Monoclinic In2AlGaTe4 from first principles

This crystal was built from InAlSe2 (Cm) by replacing 50% of the Al by Ga in an ordered pattern, then replacing Se by Te.

Method
Structure relaxed by HSE06 in our DFT code. Relaxed separately: r2SCAN (our DFT code) and the machine-learned potential PET-MAD-S 1.6.

Computing times, on virtual CPUs of a shared AMD EPYC server
Method | k-points | One run
HSE06 (our DFT code) | 5×5×5 | 4.8 min on 4 CPUs
HSE06 (VASP) | 3×3×3 | not given
r2SCAN (our DFT code) | 5×5×5 | 2.8 min on 1 CPU
MS0 (VASP) | 5×5×5 | not given
r2SCANh (our DFT code) | 3×3×3 | 2.1 min on 2 CPUs
PET-MAD-S 1.6 | n/a | under 1 s on 1 CPU
One run is the wall time to compute the 8-atom cell from scratch, at fixed geometry with those k-points, plus any analysis of its bands, orbitals and charges, which differs between methods. Semilocal runs correct the energies, forces and stresses of HSE06 (VASP) for a coarse k-mesh, and a single run's time leaves them out.

Spin-orbit coupling is left out of the properties listed below, though the crystal holds Te.

Properties
Property | HSE06 | r2SCAN | PET-MAD-S 1.6
Band gap (eV) | 0.88 | 0.71 | n/a
Formation energy (eV/atom) | −0.406 | −0.396 | −0.409
Volume per atom (Å³) | 32.37 | 32.53 | 32.62
Harmonic-mean electron mass (m_e) | n/a | 0.387 | n/a
Harmonic-mean hole mass (m_e) | n/a | 0.48 | n/a

In HSE06 the gap is direct. Local-orbital LDA in the program CP2K disagrees on the band gap, giving 0.00 eV. PBEsol in our DFT code disagrees on the band gap, giving 0.00 eV.

Stability
At 0 K, PBEsol in our DFT code finds a vibration that is very soft or unstable.

Structure
{"space_group": "Cm (No. 8)", "abc_angstrom": [6.901, 12.614, 6.862], "angles": [90, 119.87, 90], "sites": [["Ga", "2a", 0.3062, 0, 0.5672], ["Al", "2a", 0.5801, 0, 0.3035], ["Te", "2a", 0.2195, 0, 0.8962], ["Te", "2a", 0.8988, 0, 0.2057], ["Te", "4b", 0.0239, 0.3395, 0.5146], ["In", "4b", 0.4994, 0.289, 0.0018]]}